Relaxed structures: Ti3NbRu3Co

In Ti3NbRu3Co, one Co atom in 4 was replaced by Al or Mn. All runs used one cell of 32 atoms, in which the atoms and the lattice relaxed.

Ti3NbRu3Co (Amm2), spin-polarized, relaxed in PBEsol:
{"group": "Amm2", "cell": {"a": 3.051, "b": 8.635, "c": 8.612}, "sites": [["Co", "2b", 0.5, 0, 0.7445], ["Nb", "2a", 0, 0, 0.9955], ["Ru", "2b", 0.5, 0, 0.2532], ["Ru", "4e", 0.5, 0.2465, 0.5009], ["Ti", "2a", 0, 0, 0.5037], ["Ti", "4d", 0, 0.2479, 0.7507]]}

Al substituting for Co in Ti3NbRu3Co (Amm2), 1 in 4, spin-polarized, relaxed in PBEsol:
{"group": "Imm2", "cell": {"a": 8.663, "b": 12.24, "c": 8.645}, "sites": [["Al", "2a", 0, 0, 0.2558], ["Co", "2b", 0, 0.5, 0.2619], ["Co", "4d", 0, 0.2455, 0.2557], ["Nb", "4d", 0, 0.1291, 0.9978], ["Nb", "4d", 0, 0.3783, 0.0081], ["Ru", "2a", 0, 0, 0.7474], ["Ru", "2b", 0, 0.5, 0.7459], ["Ru", "4c", 0.2421, 0, 0.4956], ["Ru", "4c", 0.2493, 0.5, 0.5008], ["Ru", "4d", 0, 0.2503, 0.747], ["Ru", "8e", 0.2462, 0.2499, 0.4987], ["Ti", "4d", 0, 0.1285, 0.5037], ["Ti", "4d", 0, 0.3758, 0.4944], ["Ti", "8e", 0.2445, 0.3763, 0.2483], ["Ti", "8e", 0.2457, 0.3717, 0.7487]]}

Al substituting for Co in Ti3NbRu3Co (Amm2), 1 in 4, spin-polarized, relaxed in r2SCAN:
{"group": "Imm2", "cell": {"a": 8.729, "b": 12.331, "c": 8.728}, "sites": [["Al", "2b", 0, 0.5, 0.7426], ["Co", "2a", 0, 0, 0.7437], ["Co", "4d", 0, 0.2532, 0.7456], ["Nb", "4d", 0, 0.1236, 0.9935], ["Nb", "4d", 0, 0.3725, 0.0013], ["Ru", "2a", 0, 0, 0.2531], ["Ru", "2b", 0, 0.5, 0.2523], ["Ru", "4c", 0.2444, 0.5, 0.5037], ["Ru", "4c", 0.2493, 0, 0.4992], ["Ru", "4d", 0, 0.2499, 0.2524], ["Ru", "8e", 0.2475, 0.25, 0.5009], ["Ti", "4d", 0, 0.1243, 0.5053], ["Ti", "4d", 0, 0.3715, 0.4956], ["Ti", "8e", 0.2452, 0.1241, 0.7512], ["Ti", "8e", 0.246, 0.128, 0.2516]]}

Mn substituting for Co in Ti3NbRu3Co (Amm2), 1 in 4, spin-polarized, relaxed in PBEsol:
{"group": "Imm2", "cell": {"a": 8.639, "b": 12.199, "c": 8.598}, "sites": [["Co", "2b", 0, 0.5, 0.2555], ["Co", "4d", 0, 0.2498, 0.2557], ["Mn", "2a", 0, 0, 0.2495], ["Nb", "4d", 0, 0.1244, 0.0062], ["Nb", "4d", 0, 0.3748, 0.0044], ["Ru", "2a", 0, 0, 0.7476], ["Ru", "2b", 0, 0.5, 0.7469], ["Ru", "4c", 0.2457, 0.5, 0.4991], ["Ru", "4c", 0.2468, 0, 0.4995], ["Ru", "4d", 0, 0.2498, 0.7468], ["Ru", "8e", 0.2467, 0.2501, 0.4994], ["Ti", "4d", 0, 0.1238, 0.4946], ["Ti", "4d", 0, 0.3746, 0.4968], ["Ti", "8e", 0.2474, 0.1243, 0.2497], ["Ti", "8e", 0.2484, 0.3747, 0.2495]]}

Mn substituting for Co in Ti3NbRu3Co (Amm2), 1 in 4, spin-polarized, relaxed in r2SCAN (doubtful):
{"group": "Imm2", "cell": {"a": 8.703, "b": 12.301, "c": 8.676}, "sites": [["Co", "2b", 0, 0.5, 0.2548], ["Co", "4d", 0, 0.2502, 0.2548], ["Mn", "2a", 0, 0, 0.2487], ["Nb", "4d", 0, 0.1245, 0.0059], ["Nb", "4d", 0, 0.3749, 0.0037], ["Ru", "2a", 0, 0, 0.7482], ["Ru", "2b", 0, 0.5, 0.7472], ["Ru", "4c", 0.2469, 0.5, 0.4995], ["Ru", "4c", 0.2474, 0, 0.4994], ["Ru", "4d", 0, 0.2498, 0.7473], ["Ru", "8e", 0.2478, 0.25, 0.4997], ["Ti", "4d", 0, 0.124, 0.4949], ["Ti", "4d", 0, 0.3747, 0.4974], ["Ti", "8e", 0.2471, 0.1244, 0.2497], ["Ti", "8e", 0.2483, 0.3748, 0.2494]]}
